Relaxed structures: C14H18Br2At2N2

A uniaxial stress strained C14H18Br2At2N2 along [100]. Positive strain is tensile. The atoms and the rest of the lattice relaxed, so that the only stress is the imposed one.

C14H18Br2At2N2 (P-1), -1.5% uniaxial strain along [100], relaxed in r2SCAN:
{"group": "P-1", "cell": {"a": 7.613, "b": 8.413, "c": 8.788, "alpha": 100.63, "beta": 99.72, "gamma": 110.32}, "sites": [["At", "1b", 0, 0, 0.5], ["At", "1h", 0.5, 0.5, 0.5], ["Br", "2i", 0.1326, 0.8262, 0.7056], ["C", "2i", 0.2152, 0.4775, 0.9176], ["C", "2i", 0.2389, 0.3325, 0.9552], ["C", "2i", 0.2623, 0.6268, 0.0397], ["C", "2i", 0.3108, 0.3389, 0.1137], ["C", "2i", 0.3332, 0.6294, 0.1971], ["C", "2i", 0.336, 0.1833, 0.1555], ["C", "2i", 0.3827, 0.788, 0.3302], ["H", "2i", 0.1601, 0.4745, 0.7945], ["H", "2i", 0.2027, 0.2127, 0.8638], ["H", "2i", 0.2434, 0.7417, 0.0146], ["H", "2i", 0.2497, 0.1409, 0.239], ["H", "2i", 0.2887, 0.0762, 0.0475], ["H", "2i", 0.3039, 0.7561, 0.4207], ["H", "2i", 0.3471, 0.8874, 0.2841], ["H", "2i", 0.4629, 0.1557, 0.6101], ["H", "2i", 0.4867, 0.2131, 0.2131], ["N", "2i", 0.3582, 0.4869, 0.2305]]}

C14H18Br2At2N2 (P-1), -1.5% uniaxial strain along [100], relaxed in HSE06:
{"group": "P-1", "cell": {"a": 8.117, "b": 8.78, "c": 8.81, "alpha": 101.07, "beta": 104.55, "gamma": 100.57}, "sites": [["At", "1c", 0, 0.5, 0], ["At", "1h", 0.5, 0.5, 0.5], ["Br", "2i", 0.1666, 0.718, 0.8631], ["C", "2i", 0.2105, 0.9238, 0.4833], ["C", "2i", 0.2324, 0.9637, 0.3444], ["C", "2i", 0.2634, 0.0421, 0.6261], ["C", "2i", 0.3075, 0.1208, 0.3502], ["C", "2i", 0.33, 0.1654, 0.2006], ["C", "2i", 0.3385, 0.1979, 0.6281], ["C", "2i", 0.3966, 0.3265, 0.7813], ["H", "2i", 0.1524, 0.8017, 0.481], ["H", "2i", 0.1919, 0.875, 0.2298], ["H", "2i", 0.2471, 0.0148, 0.7368], ["H", "2i", 0.2555, 0.2532, 0.1718], ["H", "2i", 0.2826, 0.0596, 0.0993], ["H", "2i", 0.3324, 0.4243, 0.7681], ["H", "2i", 0.3653, 0.2783, 0.8782], ["H", "2i", 0.4618, 0.6232, 0.1822], ["H", "2i", 0.4675, 0.2175, 0.2146], ["N", "2i", 0.3598, 0.234, 0.4911]]}

C14H18Br2At2N2 (P-1), -0.75% uniaxial strain along [100], relaxed in r2SCAN:
{"group": "P-1", "cell": {"a": 7.671, "b": 8.414, "c": 8.769, "alpha": 100.54, "beta": 99.53, "gamma": 110.61}, "sites": [["At", "1b", 0, 0, 0.5], ["At", "1h", 0.5, 0.5, 0.5], ["Br", "2i", 0.1306, 0.8259, 0.7043], ["C", "2i", 0.2152, 0.4769, 0.9172], ["C", "2i", 0.2392, 0.332, 0.9549], ["C", "2i", 0.2621, 0.6262, 0.0395], ["C", "2i", 0.3115, 0.3388, 0.1133], ["C", "2i", 0.3338, 0.6294, 0.1968], ["C", "2i", 0.3363, 0.183, 0.1553], ["C", "2i", 0.3835, 0.7882, 0.3301], ["H", "2i", 0.1599, 0.4737, 0.7941], ["H", "2i", 0.2031, 0.2121, 0.8635], ["H", "2i", 0.243, 0.741, 0.0146], ["H", "2i", 0.2504, 0.1401, 0.2391], ["H", "2i", 0.2895, 0.0758, 0.0474], ["H", "2i", 0.3052, 0.7563, 0.4212], ["H", "2i", 0.3486, 0.8877, 0.284], ["H", "2i", 0.463, 0.1553, 0.6111], ["H", "2i", 0.486, 0.2129, 0.2124], ["N", "2i", 0.3587, 0.4868, 0.2304]]}

C14H18Br2At2N2 (P-1), -0.75% uniaxial strain along [100], relaxed in HSE06:
{"group": "P-1", "cell": {"a": 8.175, "b": 8.776, "c": 8.785, "alpha": 100.66, "beta": 105.38, "gamma": 100.44}, "sites": [["At", "1c", 0, 0.5, 0], ["At", "1h", 0.5, 0.5, 0.5], ["Br", "2i", 0.166, 0.7181, 0.8641], ["C", "2i", 0.2111, 0.9244, 0.4824], ["C", "2i", 0.2336, 0.9643, 0.3433], ["C", "2i", 0.2631, 0.0425, 0.6254], ["C", "2i", 0.3085, 0.1213, 0.3494], ["C", "2i", 0.3317, 0.166, 0.1996], ["C", "2i", 0.3381, 0.1981, 0.6277], ["C", "2i", 0.3952, 0.3265, 0.7811], ["H", "2i", 0.1532, 0.8024, 0.48], ["H", "2i", 0.194, 0.8757, 0.2285], ["H", "2i", 0.2462, 0.0151, 0.7362], ["H", "2i", 0.2581, 0.2542, 0.169], ["H", "2i", 0.2846, 0.0603, 0.098], ["H", "2i", 0.3303, 0.4237, 0.7663], ["H", "2i", 0.3646, 0.2781, 0.8783], ["H", "2i", 0.4638, 0.6224, 0.1808], ["H", "2i", 0.469, 0.2178, 0.2155], ["N", "2i", 0.36, 0.2342, 0.4906]]}

C14H18Br2At2N2 (P-1), +0.75% uniaxial strain along [100], relaxed in r2SCAN:
{"group": "P-1", "cell": {"a": 7.787, "b": 8.391, "c": 8.742, "alpha": 100.33, "beta": 99.29, "gamma": 111.24}, "sites": [["At", "1b", 0, 0, 0.5], ["At", "1h", 0.5, 0.5, 0.5], ["Br", "2i", 0.1284, 0.8245, 0.7043], ["C", "2i", 0.216, 0.477, 0.9179], ["C", "2i", 0.2398, 0.3318, 0.9551], ["C", "2i", 0.2631, 0.6267, 0.0404], ["C", "2i", 0.3124, 0.3386, 0.1134], ["C", "2i", 0.3352, 0.6299, 0.1977], ["C", "2i", 0.3369, 0.1824, 0.1552], ["C", "2i", 0.3858, 0.7894, 0.3313], ["H", "2i", 0.1603, 0.4738, 0.7949], ["H", "2i", 0.2033, 0.2115, 0.8634], ["H", "2i", 0.244, 0.7419, 0.0157], ["H", "2i", 0.2524, 0.1384, 0.2397], ["H", "2i", 0.2895, 0.0749, 0.0469], ["H", "2i", 0.3082, 0.7565, 0.4227], ["H", "2i", 0.3518, 0.8893, 0.2854], ["H", "2i", 0.4624, 0.1538, 0.6101], ["H", "2i", 0.4852, 0.2138, 0.2116], ["N", "2i", 0.3598, 0.487, 0.2307]]}

C14H18Br2At2N2 (P-1), +0.75% uniaxial strain along [100], relaxed in HSE06:
{"group": "P-1", "cell": {"a": 8.295, "b": 8.771, "c": 8.777, "alpha": 100.27, "beta": 100.45, "gamma": 106.4}, "sites": [["At", "1b", 0, 0, 0.5], ["At", "1h", 0.5, 0.5, 0.5], ["Br", "2i", 0.1653, 0.8645, 0.7171], ["C", "2i", 0.2097, 0.4798, 0.9254], ["C", "2i", 0.234, 0.3412, 0.9652], ["C", "2i", 0.2608, 0.623, 0.0436], ["C", "2i", 0.3094, 0.3479, 0.1218], ["C", "2i", 0.3343, 0.1985, 0.1661], ["C", "2i", 0.3366, 0.626, 0.1989], ["C", "2i", 0.3934, 0.7798, 0.3273], ["H", "2i", 0.1514, 0.4769, 0.8036], ["H", "2i", 0.1953, 0.2263, 0.8765], ["H", "2i", 0.2427, 0.7334, 0.0164], ["H", "2i", 0.2622, 0.1653, 0.2544], ["H", "2i", 0.2878, 0.0969, 0.0605], ["H", "2i", 0.3311, 0.763, 0.4253], ["H", "2i", 0.3613, 0.8764, 0.2792], ["H", "2i", 0.4666, 0.179, 0.6231], ["H", "2i", 0.4706, 0.2176, 0.2175], ["N", "2i", 0.3598, 0.4893, 0.2348]]}

C14H18Br2At2N2 (P-1), +1.5% uniaxial strain along [100], relaxed in r2SCAN:
{"group": "P-1", "cell": {"a": 7.846, "b": 8.394, "c": 8.725, "alpha": 100.22, "beta": 99.08, "gamma": 111.43}, "sites": [["At", "1b", 0, 0, 0.5], ["At", "1h", 0.5, 0.5, 0.5], ["Br", "2i", 0.1276, 0.8242, 0.7042], ["C", "2i", 0.216, 0.477, 0.9178], ["C", "2i", 0.2397, 0.3318, 0.955], ["C", "2i", 0.2636, 0.6267, 0.0404], ["C", "2i", 0.3124, 0.3388, 0.1132], ["C", "2i", 0.336, 0.63, 0.1975], ["C", "2i", 0.3363, 0.1824, 0.1548], ["C", "2i", 0.3872, 0.7897, 0.3312], ["H", "2i", 0.1602, 0.4736, 0.7948], ["H", "2i", 0.203, 0.2115, 0.8633], ["H", "2i", 0.2447, 0.7417, 0.0155], ["H", "2i", 0.2527, 0.1383, 0.2401], ["H", "2i", 0.2891, 0.0749, 0.0467], ["H", "2i", 0.3107, 0.7574, 0.4235], ["H", "2i", 0.3541, 0.89, 0.2853], ["H", "2i", 0.4619, 0.1535, 0.6111], ["H", "2i", 0.4835, 0.2135, 0.2107], ["N", "2i", 0.3602, 0.4872, 0.2305]]}

C14H18Br2At2N2 (P-1), +1.5% uniaxial strain along [100], relaxed in PBEsol:
{"group": "P-1", "cell": {"a": 7.809, "b": 8.44, "c": 8.645, "alpha": 100.33, "beta": 99.71, "gamma": 110.32}, "sites": [["At", "1b", 0, 0, 0.5], ["At", "1h", 0.5, 0.5, 0.5], ["Br", "2i", 0.1444, 0.8368, 0.7083], ["C", "2i", 0.2129, 0.4743, 0.9123], ["C", "2i", 0.2368, 0.3297, 0.9512], ["C", "2i", 0.2606, 0.6238, 0.0357], ["C", "2i", 0.309, 0.3368, 0.1123], ["C", "2i", 0.3332, 0.1823, 0.1566], ["C", "2i", 0.3337, 0.6278, 0.1956], ["C", "2i", 0.3862, 0.7863, 0.3301], ["H", "2i", 0.1567, 0.4709, 0.7863], ["H", "2i", 0.1994, 0.2085, 0.8581], ["H", "2i", 0.2413, 0.7393, 0.0091], ["H", "2i", 0.2489, 0.141, 0.2436], ["H", "2i", 0.286, 0.0739, 0.0468], ["H", "2i", 0.3119, 0.7566, 0.4259], ["H", "2i", 0.3516, 0.8871, 0.2835], ["H", "2i", 0.461, 0.1587, 0.6118], ["H", "2i", 0.4815, 0.2111, 0.2153], ["N", "2i", 0.3576, 0.4853, 0.2298]]}

C14H18Br2At2N2 (P-1), +1.5% uniaxial strain along [100], relaxed in HSE06:
{"group": "P-1", "cell": {"a": 8.36, "b": 8.69, "c": 8.776, "alpha": 99.96, "beta": 106.15, "gamma": 100.12}, "sites": [["At", "1c", 0, 0.5, 0], ["At", "1h", 0.5, 0.5, 0.5], ["Br", "2i", 0.1702, 0.717, 0.8664], ["C", "2i", 0.2093, 0.9227, 0.4815], ["C", "2i", 0.2339, 0.9631, 0.3429], ["C", "2i", 0.2602, 0.0408, 0.6242], ["C", "2i", 0.3096, 0.1205, 0.3493], ["C", "2i", 0.3348, 0.1657, 0.2], ["C", "2i", 0.3359, 0.1969, 0.6267], ["C", "2i", 0.3916, 0.3254, 0.7798], ["H", "2i", 0.1506, 0.8004, 0.4789], ["H", "2i", 0.1951, 0.8745, 0.2284], ["H", "2i", 0.2417, 0.013, 0.7344], ["H", "2i", 0.2636, 0.2556, 0.167], ["H", "2i", 0.289, 0.0599, 0.0989], ["H", "2i", 0.3301, 0.425, 0.7627], ["H", "2i", 0.3584, 0.2767, 0.876], ["H", "2i", 0.4697, 0.2165, 0.2183], ["H", "2i", 0.4699, 0.626, 0.1789], ["N", "2i", 0.3599, 0.2334, 0.4902]]}

C14H18Br2At2N2 (P-1), +1.5% uniaxial strain along [100], other dimensions held, relaxed in r2SCAN:
{"group": "P-1", "cell": {"a": 7.845, "b": 8.41, "c": 8.764, "alpha": 100.34, "beta": 99.58, "gamma": 111.19}, "sites": [["At", "1b", 0, 0, 0.5], ["At", "1h", 0.5, 0.5, 0.5], ["Br", "2i", 0.129, 0.8256, 0.704], ["C", "2i", 0.216, 0.4768, 0.9184], ["C", "2i", 0.2396, 0.3317, 0.9555], ["C", "2i", 0.2641, 0.6266, 0.0409], ["C", "2i", 0.3118, 0.3387, 0.1138], ["C", "2i", 0.3353, 0.1823, 0.1553], ["C", "2i", 0.3362, 0.63, 0.198], ["C", "2i", 0.3878, 0.7897, 0.3315], ["H", "2i", 0.1603, 0.4734, 0.7955], ["H", "2i", 0.2026, 0.2115, 0.8639], ["H", "2i", 0.2455, 0.7417, 0.0162], ["H", "2i", 0.2519, 0.1392, 0.2398], ["H", "2i", 0.2877, 0.0749, 0.0472], ["H", "2i", 0.312, 0.7578, 0.4232], ["H", "2i", 0.3544, 0.8896, 0.2856], ["H", "2i", 0.4613, 0.1539, 0.6104], ["H", "2i", 0.4823, 0.2128, 0.2119], ["N", "2i", 0.3602, 0.4872, 0.231]]}

C14H18Br2At2N2 (P-1), +1.5% uniaxial strain along [100], other dimensions held, relaxed in PBEsol:
{"group": "P-1", "cell": {"a": 7.809, "b": 8.469, "c": 8.688, "alpha": 100.45, "beta": 100.11, "gamma": 110.01}, "sites": [["At", "1b", 0, 0, 0.5], ["At", "1h", 0.5, 0.5, 0.5], ["Br", "2i", 0.1462, 0.839, 0.7091], ["C", "2i", 0.2129, 0.4743, 0.913], ["C", "2i", 0.2367, 0.3301, 0.9519], ["C", "2i", 0.2607, 0.6234, 0.0361], ["C", "2i", 0.3092, 0.3374, 0.1126], ["C", "2i", 0.3332, 0.1833, 0.1569], ["C", "2i", 0.3339, 0.6275, 0.1957], ["C", "2i", 0.3866, 0.7856, 0.3299], ["H", "2i", 0.1566, 0.4707, 0.7872], ["H", "2i", 0.1992, 0.2092, 0.8589], ["H", "2i", 0.2414, 0.7385, 0.0096], ["H", "2i", 0.2492, 0.1427, 0.2431], ["H", "2i", 0.2858, 0.0751, 0.0473], ["H", "2i", 0.3129, 0.7566, 0.4251], ["H", "2i", 0.3517, 0.886, 0.2833], ["H", "2i", 0.4605, 0.1597, 0.6118], ["H", "2i", 0.4816, 0.2117, 0.216], ["N", "2i", 0.3577, 0.4855, 0.2299]]}

C14H18Br2At2N2 (P-1), +1.5% uniaxial strain along [100], other dimensions held, relaxed in HSE06:
{"group": "P-1", "cell": {"a": 8.349, "b": 8.753, "c": 8.847, "alpha": 100.11, "beta": 101.3, "gamma": 107.76}, "sites": [["At", "1b", 0, 0, 0.5], ["At", "1h", 0.5, 0.5, 0.5], ["Br", "2i", 0.1608, 0.8596, 0.7136], ["C", "2i", 0.2113, 0.4788, 0.9248], ["C", "2i", 0.2351, 0.3397, 0.9635], ["C", "2i", 0.2624, 0.6226, 0.044], ["C", "2i", 0.3103, 0.3468, 0.1202], ["C", "2i", 0.3348, 0.1969, 0.1633], ["C", "2i", 0.3376, 0.6258, 0.1994], ["C", "2i", 0.3935, 0.7801, 0.329], ["H", "2i", 0.153, 0.4756, 0.8031], ["H", "2i", 0.1961, 0.2243, 0.874], ["H", "2i", 0.2445, 0.7333, 0.0176], ["H", "2i", 0.2623, 0.1608, 0.2493], ["H", "2i", 0.2877, 0.0946, 0.057], ["H", "2i", 0.3296, 0.7594, 0.4239], ["H", "2i", 0.3612, 0.8766, 0.2815], ["H", "2i", 0.4657, 0.1745, 0.6181], ["H", "2i", 0.472, 0.2192, 0.2167], ["N", "2i", 0.3607, 0.4888, 0.2342]]}
